Relaxed structures: Y2ScGa9

One point defect at a time was put into Y2ScGa9: Ga vacancy (site 1 of 4); Y interstitial. The perfect cell has 24 atoms. Its lattice was held, and the atoms relaxed.

A neutral Ga vacancy (site 1 of 4) in Y2ScGa9 (P4/mmm), 24-atom cell, relaxed in r2SCAN:
{"group": "I4/mmm", "cell": {"a": 5.936, "c": 25.118}, "sites": [["Ga", "2b", 0, 0, 0.5], ["Ga", "4e", 0, 0, 0.1678], ["Ga", "4e", 0, 0, 0.3438], ["Ga", "8f", 0.25, 0.25, 0.25], ["Ga", "16m", 0.2406, 0.2406, 0.0777], ["Sc", "4c", 0, 0.5, 0], ["Y", "8g", 0, 0.5, 0.1645]]}

A neutral Ga vacancy (site 1 of 4) in Y2ScGa9 (P4/mmm), 24-atom cell, relaxed in PBEsol:
{"group": "I4/mmm", "cell": {"a": 5.889, "c": 24.894}, "sites": [["Ga", "2b", 0, 0, 0.5], ["Ga", "4e", 0, 0, 0.1672], ["Ga", "4e", 0, 0, 0.3422], ["Ga", "8f", 0.25, 0.25, 0.25], ["Ga", "16m", 0.2413, 0.2413, 0.0777], ["Sc", "4c", 0, 0.5, 0], ["Y", "8g", 0, 0.5, 0.1645]]}

A neutral Y interstitial in Y2ScGa9 (P4/mmm), 24-atom cell, relaxed in r2SCAN:
25
Lattice="-4.1976 4.1976 0 4.1976 4.1976 0 0 -4.1976 -12.5589" pbc="T T T"
Sc -0.068 -0.085 -12.511
Ga 2.099 2.001 -12.5
Sc 0.068 4.112 -12.511
Ga 2.099 -0.233 -10.668
Ga 0.267 -2.105 -10.607
Ga -2.099 0.29 -10.586
Ga -0.267 2.093 -10.607
Ga 2.099 2.113 -9.688
Ga -2.099 2.175 -8.555
Y -0.111 -0.014 -8.459
Y 0.111 4.184 -8.459
Ga 2.099 2.131 -7.321
Ga -2.099 0.272 -6.125
Y -2.099 3.662 -6.093
Ga 0.096 1.836 -5.974
Ga -0.096 6.034 -5.974
Ga 2.099 1.807 -4.129
Y -0.155 -0.186 -3.834
Y 0.155 4.011 -3.834
Ga -2.099 2.009 -3.684
Ga -2.099 4.147 -1.899
Ga -0.05 1.951 -1.831
Ga 2.099 4.163 -1.752
Ga 0.05 6.149 -1.831
Ga -2.099 6.248 -0.114

A neutral Y interstitial in Y2ScGa9 (P4/mmm), 24-atom cell, relaxed in PBEsol:
25
Lattice="-4.1644 4.1644 0 4.1644 4.1644 0 0 -4.1644 -12.4468" pbc="T T T"
Sc -0.042 -0.094 -12.415
Ga 2.082 1.985 -12.36
Sc 0.042 4.07 -12.415
Ga 2.082 -0.264 -10.571
Ga 0.239 -2.129 -10.517
Ga -2.082 0.172 -10.519
Ga -0.239 2.036 -10.517
Ga 2.082 1.986 -9.478
Y -0.102 -0.048 -8.4
Ga -2.082 2.11 -8.389
Y 0.102 4.117 -8.4
Ga 2.082 2.236 -7.148
Ga -2.082 0.371 -6.085
Y -2.082 3.792 -6.042
Ga 0.026 1.876 -5.942
Ga -0.026 6.04 -5.942
Ga 2.082 1.819 -4.006
Y -0.151 -0.17 -3.829
Y 0.151 3.995 -3.829
Ga -2.082 2.007 -3.74
Ga -2.082 4.069 -1.889
Ga -0.05 1.944 -1.845
Ga 2.082 4.108 -1.778
Ga 0.05 6.108 -1.845
Ga -2.082 6.166 -0.129
